Crystal record: IrTe5 (C2/m)

The starting structure is a calculated one from the Alexandria database (agm003197690).

Structure relaxed by r2SCAN in our DFT code. Relaxed separately: PBEsol (our DFT code) and the machine-learned potential PET-OMat-S.

Computing times, on virtual CPUs of a shared AMD EPYC server
Method | k-points | One run
r2SCAN (our DFT code) | 9×9×5 | 81 s on 1 CPU
r2SCAN (VASP) | 9×9×5 | not given
PBEsol (our DFT code) | 9×9×5 | 59 s on 1 CPU
MS1 (VASP) | 9×9×5 | not given
r2SCAN+SOC (our DFT code) | 9×9×5 | 1.7 min on 2 CPUs
HSE06 (our DFT code) | 9×9×5 | 53 s on 8 CPUs
PET-OMat-S | n/a | under 1 s on 1 CPU
One run is the wall time to compute the 6-atom cell from scratch, at fixed geometry with those k-points, plus any analysis of its bands, orbitals and charges, which differs between methods.

The density of states is a broadened average over interpolated bands, and can be 20% or more from the value at the Fermi level itself.

Monoclinic, C2/m (No. 12), with a = 12.727 Å, b = 4.081 Å, c = 7.734 Å, β = 120.5°
Te 2d (0, 1/2, 1/2), 4i (0.8447, 0, 0.137), 4i (0.6211, 0, 0.249)
Ir 2a (0, 0, 0)

Formation energy (eV/atom): r2SCAN gives −0.119, PBEsol gives −0.122, PET-OMat-S gives −0.125
Volume per atom (Å³): r2SCAN gives 28.85, PBEsol gives 27.68, PET-OMat-S gives 29.16
Density of states at E_F (states/eV per atom): r2SCAN gives 0.46, PBEsol gives 0.46
Highest phonon at Γ (cm⁻¹): PBEsol gives 168, PET-OMat-S gives 156

It has no band gap in r2SCAN, and the states at the Fermi level are mainly Te p. It has none in HSE06 either.

At 0 K, PBEsol finds almost no stiffness against one strain.